Relaxed structures: SnGe4SSe4

Films of SnGe4SSe4 with (11-20) faces were cut to different thicknesses. Each has the bulk's composition, and bare surfaces. Indices refer to the conventional cell of the ordered crystal (R3m). The in-plane lattice was held at the bulk's, and all atoms relaxed.

The (11-20) surface of SnGe4SSe4 (R3m), 3.9 Å film, relaxed in HSE06:
20
Lattice="17.7793 0.1412 0 -0.9292 6.7699 0 0 0 14.9698" pbc="T T F"
Sn 17.041 3.607 6.394
Ge 13.937 0.724 6.532
Ge 6.749 2.275 6.604
Ge 9.897 4.898 6.613
Ge 2.657 6.399 6.58
Se 12.219 2.591 6.771
Se 4.992 4.103 6.794
Se 8.142 6.738 6.775
Se 1.806 1.385 6.935
S 15.235 5.29 7.09
S 15.7 1.905 7.88
Se 1.341 4.77 8.034
Se 5.457 0.718 8.176
Se 8.606 3.353 8.194
Se 11.755 5.976 8.199
Ge 10.361 1.513 8.357
Ge 3.122 3.014 8.39
Ge 13.473 4.109 8.438
Ge 6.284 5.66 8.366
Sn 17.506 0.222 8.576

The (11-20) surface of SnGe4SSe4 (R3m), 3.9 Å film, relaxed in PBEsol:
20
Lattice="16.7248 -0.0003 0 -0.928 6.7605 0 0 0 14.9698" pbc="T T F"
Sn 16.072 3.472 6.331
Ge 13.125 0.46 6.551
Se 11.401 2.452 6.632
Se 4.608 4.14 6.632
Ge 2.56 6.44 6.606
Se 7.538 6.681 6.59
Ge 6.407 2.194 6.698
Ge 9.314 4.712 6.698
Se 1.628 1.464 6.95
S 14.23 5.164 7.127
S 14.694 1.784 7.843
Se 1.164 4.845 8.019
Se 5.072 0.76 8.337
Ge 9.778 1.332 8.271
Ge 5.943 5.575 8.272
Se 10.937 5.833 8.338
Ge 3.024 3.06 8.364
Se 8.002 3.301 8.38
Ge 12.661 3.84 8.418
Sn 16.536 0.092 8.639

The (11-20) surface of SnGe4SSe4 (R3m), 3.9 Å film, relaxed in r2SCAN:
20
Lattice="18.1712 0.2009 0 -0.9269 6.7527 0 0 0 14.9698" pbc="T T F"
Sn 17.401 3.651 6.406
Ge 14.235 0.791 6.534
Ge 6.88 2.299 6.601
Ge 10.119 4.945 6.612
Ge 2.703 6.38 6.586
Se 12.53 2.637 6.787
Se 5.136 4.097 6.821
Se 8.371 6.751 6.808
Se 1.865 1.368 6.939
S 15.605 5.326 7.091
S 16.069 1.95 7.879
Se 1.401 4.744 8.031
Se 5.599 0.721 8.149
Se 8.834 3.375 8.162
Se 12.066 6.013 8.183
Ge 10.582 1.568 8.358
Ge 3.166 3.004 8.383
Ge 13.771 4.168 8.435
Ge 6.417 5.675 8.369
Sn 17.864 0.274 8.564

The (11-20) surface of SnGe4SSe4 (R3m), 5.9 Å film, relaxed in HSE06:
30
Lattice="17.7793 0.1412 0 -0.9292 6.7699 0 0 0 16.9397" pbc="T T F"
Se 2.078 1.333 6.52
Sn 16.951 3.579 6.528
Se 12.314 2.753 6.58
Se 5.147 4.059 6.577
S 15.452 5.445 6.602
Se 8.279 6.803 6.573
Ge 13.868 1.019 6.679
Ge 6.66 2.303 6.673
Ge 9.789 5.045 6.662
Ge 2.568 6.286 6.711
Se 5.219 0.622 8.47
Ge 10.463 1.306 8.47
S 15.382 2.047 8.47
Ge 3.246 2.6 8.47
Se 8.371 3.374 8.47
Ge 13.562 4.041 8.47
Se 1 4.547 8.47
Ge 6.393 5.34 8.47
Se 11.5 6.114 8.47
Sn 16.677 6.791 8.47
Ge 2.568 6.286 10.228
Ge 13.868 1.019 10.26
Ge 6.66 2.303 10.266
Ge 9.789 5.045 10.278
S 15.452 5.445 10.338
Se 2.078 1.333 10.42
Se 12.314 2.753 10.36
Sn 16.951 3.579 10.411
Se 5.147 4.059 10.363
Se 8.279 6.803 10.366

The (11-20) surface of SnGe4SSe4 (R3m), 5.9 Å film, relaxed in PBEsol:
30
Lattice="16.7248 -0.0003 0 -0.928 6.7605 0 0 0 16.9397" pbc="T T F"
Se 1.808 1.232 6.536
Sn 15.922 3.416 6.471
Se 11.457 2.609 6.601
Se 4.685 3.933 6.608
Se 7.617 6.651 6.602
Ge 13.095 0.93 6.65
Ge 6.272 2.208 6.673
Ge 9.221 4.947 6.659
S 14.332 5.252 6.663
Ge 2.362 6.194 6.708
Se 4.989 0.607 8.47
Ge 9.935 1.347 8.47
S 14.608 2.014 8.47
Ge 3.087 2.641 8.47
Se 7.969 3.358 8.47
Ge 12.868 4.077 8.47
Se 0.978 4.556 8.47
Ge 6.052 5.374 8.47
Se 10.928 6.106 8.47
Sn 15.694 6.717 8.47
Ge 2.362 6.194 10.232
Ge 13.095 0.93 10.289
Ge 6.272 2.208 10.266
Se 11.457 2.609 10.339
Se 4.685 3.933 10.331
Ge 9.221 4.947 10.281
S 14.332 5.252 10.277
Se 7.617 6.651 10.338
Se 1.808 1.232 10.404
Sn 15.922 3.416 10.468

The (11-20) surface of SnGe4SSe4 (R3m), 5.9 Å film, relaxed in r2SCAN:
30
Lattice="18.1712 0.2009 0 -0.9269 6.7527 0 0 0 16.9397" pbc="T T F"
Se 2.172 1.342 6.529
Sn 17.351 3.628 6.546
Se 12.644 2.79 6.578
Se 5.325 4.085 6.568
S 15.941 5.554 6.559
Se 8.521 6.819 6.566
Ge 14.19 1.044 6.704
Ge 6.811 2.308 6.677
Ge 10.009 5.041 6.669
Ge 2.676 6.284 6.711
Se 5.316 0.592 8.47
Ge 10.563 1.376 8.47
S 15.697 1.993 8.47
Ge 3.2 2.674 8.47
Se 8.524 3.328 8.47
Ge 13.721 4.121 8.47
Se 1.043 4.507 8.47
Ge 6.435 5.406 8.47
Se 11.708 6.053 8.47
Sn 17.039 6.895 8.47
Ge 14.19 1.044 10.236
Ge 2.676 6.284 10.229
Ge 6.811 2.308 10.263
Ge 10.009 5.041 10.271
Se 2.172 1.342 10.411
Se 12.644 2.79 10.362
Sn 17.351 3.628 10.394
Se 5.325 4.085 10.371
S 15.941 5.554 10.38
Se 8.521 6.819 10.373

The (11-20) surface of SnGe4SSe4 (R3m), 7.9 Å film, relaxed in HSE06:
40
Lattice="17.7793 0.1412 0 -0.9292 6.7699 0 0 0 18.9095" pbc="T T F"
Sn 17.029 3.627 6.295
Ge 13.933 0.82 6.473
Ge 9.856 4.921 6.548
Ge 2.66 6.377 6.485
Ge 6.729 2.249 6.562
Se 12.236 2.668 6.624
Se 4.98 4.054 6.61
Se 8.141 6.746 6.6
Se 1.816 1.354 6.664
S 15.294 5.373 6.858
S 15.665 1.961 7.874
Se 1.364 4.75 7.952
Se 11.707 6.025 8.141
Se 5.449 0.696 8.165
Ge 10.363 1.465 8.224
Ge 3.15 2.907 8.205
Se 8.573 3.365 8.181
Ge 6.293 5.567 8.222
Ge 13.484 4.122 8.289
Sn 17.558 0.206 8.386
Sn 17.093 3.591 10.523
Ge 13.949 0.737 10.621
Ge 6.758 2.182 10.688
Se 4.984 4.081 10.745
Ge 9.898 4.849 10.686
Ge 2.685 6.292 10.705
Se 8.108 6.75 10.729
Se 12.172 2.64 10.769
Se 1.829 1.365 10.957
S 15.201 5.346 11.035
S 15.758 1.988 12.052
Se 1.351 4.739 12.246
Se 5.445 0.669 12.299
Se 8.606 3.361 12.309
Ge 6.264 5.634 12.348
Se 11.772 6.053 12.285
Ge 10.321 1.536 12.362
Ge 3.125 2.992 12.425
Ge 13.468 4.205 12.436
Sn 17.493 0.242 12.615

The (11-20) surface of SnGe4SSe4 (R3m), 7.9 Å film, relaxed in PBEsol:
40
Lattice="16.7248 -0.0003 0 -0.928 6.7605 0 0 0 18.9095" pbc="T T F"
Sn 16.039 3.452 6.407
Se 4.601 4 6.531
Se 7.54 6.692 6.518
Ge 13.129 0.727 6.61
Se 1.638 1.311 6.582
Se 11.421 2.623 6.554
Ge 2.518 6.279 6.618
Ge 6.353 2.146 6.695
Ge 9.258 4.817 6.668
S 14.259 5.289 6.777
S 14.671 1.906 8.113
Ge 9.815 1.382 8.2
Ge 3.024 2.782 8.198
Se 1.199 4.71 8.161
Ge 5.953 5.465 8.196
Ge 12.737 4.036 8.27
Se 10.903 5.977 8.32
Sn 16.607 0.036 8.401
Se 5.053 0.65 8.365
Se 7.976 3.321 8.374
Sn 16.143 3.416 10.509
Se 4.589 4.031 10.545
Se 7.512 6.701 10.536
Ge 13.201 0.655 10.64
Se 11.367 2.597 10.59
Se 1.663 1.33 10.749
Ge 6.417 2.085 10.714
Ge 9.351 4.762 10.71
Ge 2.56 6.162 10.712
S 14.207 5.286 10.797
S 14.723 1.909 12.132
Ge 9.722 1.437 12.242
Ge 5.889 5.527 12.215
Ge 2.982 2.898 12.291
Ge 12.665 4.107 12.3
Se 1.174 4.691 12.328
Se 5.065 0.619 12.378
Se 8.004 3.312 12.391
Se 10.957 6.003 12.355
Sn 16.503 0.072 12.503

The (11-20) surface of SnGe4SSe4 (R3m), 7.9 Å film, relaxed in r2SCAN:
40
Lattice="18.1712 0.2009 0 -0.9269 6.7527 0 0 0 18.9095" pbc="T T F"
Sn 17.396 3.655 6.327
Ge 14.244 0.872 6.501
Ge 2.718 6.385 6.495
Ge 6.871 2.279 6.564
Se 5.131 4.065 6.649
Ge 10.086 4.957 6.557
Se 8.377 6.757 6.639
Se 1.901 1.366 6.699
Se 12.548 2.697 6.66
S 15.686 5.403 6.89
S 16.024 1.998 7.915
Se 1.425 4.745 7.939
Se 12.012 6.056 8.149
Se 5.603 0.721 8.159
Ge 3.192 2.925 8.222
Se 8.798 3.389 8.168
Ge 10.552 1.495 8.25
Ge 13.746 4.15 8.325
Ge 6.408 5.576 8.253
Sn 17.898 0.244 8.418
Sn 17.435 3.621 10.491
Ge 14.209 0.773 10.584
Ge 6.872 2.199 10.656
Ge 10.088 4.871 10.659
Ge 2.728 6.302 10.687
Se 8.335 6.766 10.742
Se 12.476 2.68 10.76
Se 5.139 4.097 10.751
Se 1.888 1.369 10.97
S 15.56 5.375 10.995
S 16.149 2.027 12.019
Se 1.437 4.743 12.211
Se 12.084 6.074 12.249
Se 5.595 0.688 12.261
Se 8.84 3.381 12.271
Ge 6.407 5.655 12.346
Ge 10.55 1.58 12.352
Ge 3.181 3.009 12.414
Ge 13.781 4.249 12.408
Sn 17.859 0.279 12.583
